Computed properties of Na3LiTe2 (Pn-3m)

Na3LiTe2 was modelled from Li2Te (Fm-3m) by replacing 75% of the Li by Na in an ordered pattern.

Method
PBEsol: plane-wave DFT (Quantum ESPRESSO), gave the structure
PET-OMAD-S: machine-learned potential, relaxed for itself

Computing times, on virtual CPUs of a shared Intel Xeon server
Method | k-points | One run
PBEsol (Quantum ESPRESSO) | 4×4×4 | 2.7 min on 1 CPU
PET-OMAD-S | n/a | under 1 s on 1 CPU
One run is the wall time to compute the 12-atom cell from scratch, at fixed geometry with those k-points, plus any analysis of its bands, orbitals and charges, which differs between methods.

Spin-orbit coupling is left out of the properties listed below, though the crystal holds Te. The thermal expansion is from quasi-harmonic theory to first order, for the perfect crystal. Against 85 measured crystals, PBEsol's mean coefficient was typically 8% off in insulators and 12% in metals, mostly too low, and one time in ten a quarter off or more. The phonons were computed in supercells, with k-meshes of their own. The learned potential's expansion is only a rough guide: typically 10% off PBEsol's, and at times a third or more.

Structure
The crystal is cubic (Pn-3m). Its primitive cell in extended XYZ format, in Å:
12
Lattice="-7.0966 0 0 0 0 7.0966 0 7.0966 0" pbc="T T T"
Na -5.322 1.774 1.774
Na -5.322 5.322 5.322
Na -1.774 5.322 1.774
Na -1.774 5.322 5.322
Na -1.774 1.774 1.774
Na -5.322 1.774 5.322
Li -1.774 1.774 5.322
Li -5.322 5.322 1.774
Te 0 0 0
Te 0 3.548 3.548
Te -3.548 3.548 0
Te -3.548 0 3.548

Properties
Property | PBEsol | PET-OMAD-S
Band gap (eV) | 2.18 | n/a
Formation energy (eV/atom) | −0.890 | −0.899
Volume per atom (Å³) | 29.78 | 29.72
Mean linear thermal expansion coefficient at 300 K (10⁻⁶/K) | 30.8 | 45.9

In PBEsol the gap is direct in this ordered cell; the valence edge is mainly Te p; the conduction edge is mainly Na s and Te s.

Stability
At 0 K, PBEsol finds no imaginary vibration at the zone centre. Its PBEsol energy of mixing from Li2Te and Na2Te in the Fm-3m structure is +37 meV/atom.